Computed properties of ScBiSe (P4/nmm)

The starting structure is a calculated one from the Alexandria database (agm001029508).

r2SCAN: meta-GGA DFT (our DFT code), gave the structure
HSE06: hybrid DFT (our DFT code), at the r2SCAN geometry
PBEsol: plane-wave DFT (our DFT code), relaxed for itself
PET-OMAD-S: machine-learned potential, relaxed for itself

Computing times, on virtual CPUs of a shared AMD EPYC server
Method | k-points | One run
r2SCAN (our DFT code) | 10×10×4 | 50 s on 1 CPU
r2SCAN (GPAW) | 10×10×4 | not given
PBEsol (our DFT code) | 10×10×4 | 42 s on 1 CPU
TM (VASP) | 10×10×4 | not given
r2SCAN+SOC (our DFT code) | 10×10×4 | 58 s on 2 CPUs
HSE06 (our DFT code) | 10×10×4 | 86 s on 8 CPUs
PET-OMAD-S | n/a | under 1 s on 1 CPU
One run is the wall time to compute the 6-atom cell from scratch, at fixed geometry with those k-points, plus any analysis of its bands, orbitals and charges, which differs between methods.

HSE06 tends to make a metal's bands too wide and its moments too large, so a GGA is often nearer to measurement. The density of states is a broadened average over interpolated bands, and can be 20% or more from the value at the Fermi level itself.

The crystal is tetragonal (P4/nmm). Its primitive cell in fractional coordinates:
a, b, c = 3.888, 3.888, 10.195 Å; α, β, γ = 90°, 90°, 90°
Sc 0.5 0 0.3771
Sc 0 0.5 0.6229
Se 0.5 0 0.642
Se 0 0.5 0.358
Bi 0.5 0 0.0694
Bi 0 0.5 0.9306

Property | r2SCAN | HSE06 | PBEsol | PET-OMAD-S
Formation energy (eV/atom) | −1.176 | n/a | −1.076 | −1.067
Volume per atom (Å³) | 25.68 | n/a | 24.41 | 24.49
Bulk modulus (GPa) | n/a | n/a | 55 | 56
Density of states at E_F (states/eV per atom) | 0.47 | 0.40 | 0.45 | n/a
Shear modulus (GPa) | n/a | n/a | 35 | 32
Debye temperature from elasticity (K) | n/a | n/a | 244 | 236
Highest phonon at Γ (cm⁻¹) | n/a | n/a | 238 | 233

It has no band gap in r2SCAN, and the states at the Fermi level are mainly Sc d. It has none in HSE06 either.

At 0 K, PBEsol finds no imaginary vibration at the zone centre.